Relaxed structures: LaAl

In LaAl, a fraction x of the Al atoms was replaced by Ga. Every composition used one cell of 8 atoms with 4 of these sites, and the atoms and the lattice relaxed.

LaAl (Cmcm), relaxed in r2SCAN:
{"group": "Cmcm", "cell": {"a": 9.483, "b": 7.792, "c": 5.751}, "sites": [["Al", "4a", 0, 0, 0], ["Al", "4c", 0, 0.3014, 0.75], ["La", "8g", 0.1774, 0.3366, 0.25]]}

LaAl (Cmcm), relaxed in PBEsol:
{"group": "Cmcm", "cell": {"a": 9.383, "b": 7.681, "c": 5.647}, "sites": [["Al", "4a", 0, 0, 0], ["Al", "4c", 0, 0.3066, 0.75], ["La", "8g", 0.1789, 0.3338, 0.25]]}

LaAl (Cmcm), relaxed in r2SCAN+SOC:
{"group": "Cmcm", "cell": {"a": 9.481, "b": 7.79, "c": 5.754}, "sites": [["Al", "4a", 0, 0, 0], ["Al", "4c", 0, 0.3013, 0.75], ["La", "8g", 0.1774, 0.3369, 0.25]]}

LaAl (Cmcm), relaxed in HSE06:
{"group": "Cmcm", "cell": {"a": 9.424, "b": 7.785, "c": 5.813}, "sites": [["Al", "4a", 0, 0, 0], ["Al", "4c", 0, 0.3012, 0.75], ["La", "8g", 0.1761, 0.3382, 0.25]]}

LaAl (Cmcm), relaxed in HSE12s:
{"group": "Cmcm", "cell": {"a": 9.449, "b": 7.794, "c": 5.826}, "sites": [["Al", "4a", 0, 0, 0], ["Al", "4c", 0, 0.3003, 0.75], ["La", "8g", 0.1765, 0.3386, 0.25]]}

La4Al3Ga (C2/m), relaxed in PBEsol:
{"group": "C2/m", "cell": {"a": 7.613, "b": 9.373, "c": 5.635, "beta": 90.11}, "sites": [["Al", "2c", 0, 0, 0.5], ["Al", "4i", 0.1941, 0.5, 0.748], ["Ga", "2a", 0, 0, 0], ["La", "8j", 0.1673, 0.321, 0.2479]]}

La2AlGa (Cmcm), relaxed in PBEsol:
{"group": "Cmcm", "cell": {"a": 9.216, "b": 7.65, "c": 5.613}, "sites": [["Al", "4a", 0, 0, 0], ["Ga", "4c", 0, 0.3083, 0.75], ["La", "8g", 0.1787, 0.3342, 0.25]]}

La2AlGa (Cmcm), relaxed in r2SCAN+SOC:
{"group": "Cmcm", "cell": {"a": 9.307, "b": 7.754, "c": 5.726}, "sites": [["Al", "4a", 0, 0, 0], ["Ga", "4c", 0, 0.3041, 0.75], ["La", "8g", 0.1778, 0.3369, 0.25]]}

La2AlGa (Cmcm), relaxed in HSE06:
{"group": "Cmcm", "cell": {"a": 9.275, "b": 7.76, "c": 5.776}, "sites": [["Al", "4a", 0, 0, 0], ["Ga", "4c", 0, 0.3046, 0.75], ["La", "8g", 0.1773, 0.3382, 0.25]]}

La2AlGa (Cmcm), relaxed in HSE12s:
{"group": "Cmcm", "cell": {"a": 9.3, "b": 7.772, "c": 5.794}, "sites": [["Al", "4a", 0, 0, 0], ["Ga", "4c", 0, 0.3037, 0.75], ["La", "8g", 0.1774, 0.3385, 0.25]]}

La4AlGa3 (C2/m), relaxed in PBEsol:
{"group": "C2/m", "cell": {"a": 7.609, "b": 9.189, "c": 5.599, "beta": 90.29}, "sites": [["Al", "2c", 0, 0, 0.5], ["Ga", "2a", 0, 0, 0], ["Ga", "4i", 0.1902, 0.5, 0.2546], ["La", "8j", 0.1672, 0.321, 0.7529]]}

LaGa (Cmcm), relaxed in r2SCAN:
{"group": "Cmcm", "cell": {"a": 9.248, "b": 7.653, "c": 5.741}, "sites": [["Ga", "4a", 0, 0, 0], ["Ga", "4c", 0, 0.3065, 0.75], ["La", "8g", 0.1785, 0.334, 0.25]]}

LaGa (Cmcm), relaxed in PBEsol:
{"group": "Cmcm", "cell": {"a": 9.164, "b": 7.554, "c": 5.61}, "sites": [["Ga", "4a", 0, 0, 0], ["Ga", "4c", 0, 0.3105, 0.75], ["La", "8g", 0.1795, 0.3314, 0.25]]}

LaGa (Cmcm), relaxed in r2SCAN+SOC:
{"group": "Cmcm", "cell": {"a": 9.246, "b": 7.651, "c": 5.744}, "sites": [["Ga", "4a", 0, 0, 0], ["Ga", "4c", 0, 0.3065, 0.75], ["La", "8g", 0.1785, 0.3342, 0.25]]}
